Tetragonal InCuSn from first principles

This crystal was modelled from AgCuSn (I4/mmm; itself made from CuAuSn by substitution) by replacing Ag by In.

PBE: plane-wave DFT (GPAW), gave the structure
PET-MAD-S 1.6: machine-learned potential, relaxed for itself
PBEsol+D3(BJ): plane-wave DFT (VASP), relaxed for itself

Computing times, on virtual CPUs of a shared server
Method | k-points | One run
PBE (GPAW) | 10×10×10 | 3.6 min on 8 CPUs
PBEsol+D3(BJ) (VASP) | 10×10×10 | not given
PET-MAD-S 1.6 | n/a | under 1 s on 1 CPU
One run is the wall time to compute the 6-atom cell from scratch, at fixed geometry with those k-points, plus any analysis of its bands, orbitals and charges, which differs between methods.

A machine-learned potential finds that this structure, once disturbed, distorts and gains at least 13 meV per atom. The density of states is a broadened average over interpolated bands, and can be 20% or more from the value at the Fermi level itself.

Tetragonal, I4/mmm (No. 139), with a = 4.543 Å, c = 12.784 Å
Cu 4c (0, 1/2, 0)
In 4e (0, 0, 0.1341)
Sn 4e (0, 0, 0.3661)

Method | Formation energy (eV/atom) | Volume per atom (Å³) | Bulk modulus (GPa) | Density of states at E_F (states/eV per atom)
PBE | 0.055 | 21.99 | n/a | 0.35
PET-MAD-S 1.6 | 0.070 | 21.05 | 62 | n/a
PBEsol+D3(BJ) | 0.028 | 19.85 | n/a | 0.32

It has no band gap in PBE.

At 0 K, PET-MAD-S 1.6 finds it unstable, with imaginary vibration at the zone centre (down to 60i cm⁻¹). In PBE it is unstable against its elements.